Relaxed structures: NiCuIn

Films of NiCuIn with (11-20) faces were cut to different thicknesses. Each has the bulk's composition, and bare surfaces. The in-plane lattice was held at the bulk's, and all atoms relaxed.

NiCuIn (P3m1), relaxed in PBE (VASP):
{"group": "P3m1", "cell": {"a": 4.333, "c": 5.38}, "sites": [["Cu", "1a", 0, 0, 0.0009], ["Cu", "1c", "2/3", "1/3", 0.1632], ["In", "1b", "1/3", "2/3", 0.317], ["In", "1c", "2/3", "1/3", 0.6838], ["Ni", "1a", 0, 0, 0.5068], ["Ni", "1b", "1/3", "2/3", 0.8285]]}

The (11-20) surface of NiCuIn (P3m1), 4.3 Å film, relaxed in PBE (VASP):
12
Lattice="5.3799 0 0 0 7.5055 0 0 0 15.1644" pbc="T T F"
In 3.908 1.417 6.132
In 1.468 6.168 6.133
Cu 4.158 6.029 6.511
Ni 1.221 1.405 6.625
Cu 0.01 3.728 6.846
Ni 2.684 3.769 7
Ni 2.684 0.016 8.164
Cu 0.01 7.481 8.319
Ni 1.221 5.158 8.539
Cu 4.158 2.277 8.653
In 1.468 2.415 9.032
In 3.908 5.17 9.032

The (11-20) surface of NiCuIn (P3m1), 6.5 Å film, relaxed in PBE (VASP):
18
Lattice="5.3799 0 0 0 7.5055 0 0 0 17.3288" pbc="T T F"
In 3.448 1.488 6.065
In 1.71 6.237 6.316
Ni 0.671 1.147 6.6
Cu 4.439 6.546 6.569
Cu 0.029 3.668 6.74
Ni 2.663 3.844 6.773
Cu 4.399 2.105 8.664
In 1.685 2.34 8.664
Ni 1.272 4.998 8.664
In 3.995 4.976 8.664
Cu 0.207 7.347 8.664
Ni 2.87 7.428 8.664
Cu 0.029 3.668 10.589
Ni 2.663 3.844 10.556
Ni 0.671 1.147 10.728
Cu 4.439 6.546 10.76
In 1.71 6.237 11.013
In 3.448 1.488 11.264

The (11-20) surface of NiCuIn (P3m1), 8.7 Å film, relaxed in PBE (VASP):
24
Lattice="5.3799 0 0 0 7.5055 0 0 0 19.4932" pbc="T T F"
In 3.587 1.396 6.031
In 1.974 6.251 6.183
Cu 5.287 3.639 6.649
Ni 0.862 1.176 6.701
Ni 2.461 3.643 6.726
Cu 4.738 6.548 6.691
Ni 1.007 5.13 8.344
Cu 4.268 2.267 8.509
Ni 2.751 0.02 8.609
In 3.742 4.962 8.609
In 1.565 2.468 8.837
Cu 0.039 0.028 8.866
Cu 0.039 3.781 10.627
In 1.565 6.221 10.656
In 3.742 1.21 10.885
Ni 2.751 3.773 10.884
Cu 4.268 6.019 10.984
Ni 1.007 1.377 11.149
Cu 4.738 2.795 12.802
Ni 0.862 4.929 12.792
Ni 2.461 7.396 12.767
Cu 5.287 7.392 12.844
In 1.974 2.498 13.311
In 3.587 5.149 13.463
